Crystal record: SnSi5CGe5 (P3m1)

The starting structure is that of SiGe (F-43m), with 1/6 of the Ge replaced by C and 1/6 of the Si replaced by Sn in one ordered arrangement.

Method
VASP relaxed the cell in r2SCAN, with PBE PAW potentials (C, Si, Ge_d, Sn_d), a 520 eV cutoff, Gaussian smearing of 0.1 eV. That geometry also served for the hybrid HSE06 (VASP). A copy was also relaxed with the machine-learned potential PET-OMAD-S.

Computing times, on virtual CPUs of a shared Intel Xeon server
Method | k-points | One run
r2SCAN (VASP) | 10×10×2 | not given
r2SCAN (GPAW) | 10×10×2 | 2.6 min on 6 CPUs
rSCAN (VASP) | 10×10×2 | not given
MS0 (VASP) | 10×10×2 | not given
HSE06 (VASP) | 10×10×2 | not given
PET-OMAD-S | n/a | under 1 s on 1 CPU
One run is the wall time to compute the 12-atom cell from scratch, at fixed geometry with those k-points, plus any analysis of its bands, orbitals and charges, which differs between methods. HSE06 (VASP) takes its exact exchange from every second k-point along each axis.

A machine-learned potential finds that this structure, once disturbed, distorts and gains at least 60 meV per atom. The formation energy's elemental references include diamond-cubic C. HSE06 tends to make a metal's bands too wide and its moments too large, so a GGA is often nearer to measurement. The density of states is a broadened average over interpolated bands, and can be 20% or more from the value at the Fermi level itself.

Structure
The crystal is trigonal (P3m1). Its primitive cell in POSCAR format:
SnSi5CGe5
1.0
3.8624 0 0
-1.9312 3.3449 0
0 0 19.0849
C Si Ge Sn
1 5 5 1
Direct
0.3333 0.6667 0.5487
0 0 0.9862
0.6667 0.3333 0.3535
0 0 0.5218
0.3333 0.6667 0.6482
0.6667 0.3333 0.8174
0.3333 0.6667 0.0291
0.6667 0.3333 0.2292
0 0 0.3964
0.6667 0.3333 0.6922
0 0 0.8605
0.3333 0.6667 0.1669

Properties
Formation energy (eV/atom): r2SCAN gives 0.256, PET-OMAD-S gives 0.234
Volume per atom (Å³): r2SCAN gives 20.55, PET-OMAD-S gives 20.29
Bulk modulus (GPa): PET-OMAD-S gives 78
Density of states within 0.4 eV of E_F (states/eV per atom): r2SCAN gives 0.10, HSE06 gives 0.06

It has no band gap in r2SCAN. It has none in HSE06 either.

Stability
At 0 K, PET-OMAD-S finds it unstable, with imaginary vibration in a supercell of 48 atoms (down to 65i cm⁻¹). In r2SCAN it is unstable against its elements.